Magnetic moments of Ni7Zn6Ge2 (Fd-3m)

The starting structure is Materials Project mp-30030.

VASP relaxed the atoms and the lattice in PBE, with PBE PAW potentials (Ni_pv, Zn, Ge_d), a 520 eV cutoff, Gaussian smearing of 0.1 eV and 4×4×4 k-points along the computed cell's own vectors. The spins are collinear and spin–orbit coupling is left out, so no moment has an orbital part. An atom's moment is the part within a sphere round it, so the atoms' moments needn't add up to the cell's.

Computing times, on virtual CPUs of a shared Intel Xeon server
Method | k-points | Work | Runs | Total CPU time
PBE (VASP) | 4×4×4 | 1 cell of 30 atoms, relaxed | 4 | 5.3 h
A total includes any relaxation, mostly from another method's geometry, and further runs for band edges, spin states, other properties or references, whose cells and meshes can differ.

The PBE formation energy is against the pure elements, each relaxed by the same method, and has no fitted corrections. In a test on known compounds, such values lay typically 0.05 eV per atom from measured enthalpies, and over 0.18 in one case of ten. It doesn't show whether the crystal is stable against other compounds.

The crystal is cubic, Fd-3m (No. 227, origin choice 1), with a = 11.509 Å. These and the sites are of the conventional cell, and the computed one has 30 atoms.

Element | Site | Position | Spin moment in PBE (μB)
Ni | 48f | 0, 0, 0.2496 | 0.00
Ni | 8b | 0, 0, 1/2 | 0.00
Zn | 32e | 0.1264, 0.1264, 0.3736 | 0.00
Zn | 16d | 0.1250, 0.1250, 0.6250 | 0.00
Ge | 16c | 0.1250, 0.1250, 0.1250 | 0.00

Net spin moment of the 30-atom cell: PBE gives 0.00 μB
Formation energy: PBE gives −0.228 eV/atom
Volume: PBE gives 12.70 Å³ per atom

In PBE the state given has no atom with a moment of 0.1 μB or more, and no gap or one of under 0.1 eV. Its spins started with sizes of 1.5 μB on Ni. The crystal was first relaxed from a start with parallel spins, and two other patterns of signs were then tried at that geometry. Both ended with much the same moments as the first. An order that wasn't tried may lie lower. The relaxation kept the symmetry of the atoms and their starting spins. Any distortions of under 0.02 Å were then averaged out.